Trigonal B3AlP3As from first principles

B3AlP3As was modelled from Ga3AlP3As (P3m1; itself made from GaP by substitution) by replacing Ga by B.

Structure relaxed by PBEsol in the program VASP. Also run on that structure: rSCAN (GPAW). Relaxed separately: the machine-learned potential PET-MAD-S 1.6.

Computing times, on virtual CPUs of a shared Intel Xeon server
Method | k-points | One run
PBEsol (VASP) | 9×9×2 | not given
rSCAN (GPAW) | 9×9×2 | 87 s on 2 CPUs
PET-MAD-S 1.6 | n/a | under 1 s on 1 CPU
One run is the wall time to compute the 8-atom cell from scratch, at fixed geometry with those k-points, plus any analysis of its bands, orbitals and charges, which differs between methods.

The formation energy's elemental references include orthorhombic P. The hardness isn't simulated, but is estimated as 0.151 times the shear modulus, by Teter's empirical rule. In tests on known covalent crystals, that was typically within 20% of the measured hardness, and at times 50% off. It leaves out the hardening of real samples by alloying, dopants and other defects.

Property | Method and value
Band gap (eV) | PBEsol gives 0.00, rSCAN gives 0.28
Formation energy (eV/atom) | PBEsol gives −0.169, PET-MAD-S 1.6 gives −0.243
Volume per atom (Å³) | PBEsol gives 14.04, PET-MAD-S 1.6 gives 14.11
Bulk modulus (GPa) | PBEsol gives 125, PET-MAD-S 1.6 gives 119
Vickers hardness estimate (GPa) | PBEsol gives 13.7, PET-MAD-S 1.6 gives 14.1
Shear modulus (GPa) | PBEsol gives 91, PET-MAD-S 1.6 gives 93
Debye temperature from elasticity (K) | PBEsol gives 709, PET-MAD-S 1.6 gives 718

It has no band gap in PBEsol.

At 0 K, PBEsol finds no imaginary vibration at the zone centre.

The crystal is trigonal, P3m1 (No. 156), with a = 3.363 Å, c = 11.471 Å. Its sites are Al 1a (0, 0, 0.4980); P 1b (1/3, 2/3, 0.5941), 1a (0, 0, 0.8201), 1a (0, 0, 0.2907); B 1b (1/3, 2/3, 0.7655), 1a (0, 0, 0.9920), 1b (1/3, 2/3, 0.2374); As 1b (1/3, 2/3, 0.0543). Al has 4 P at 2.23 to 2.38 Å.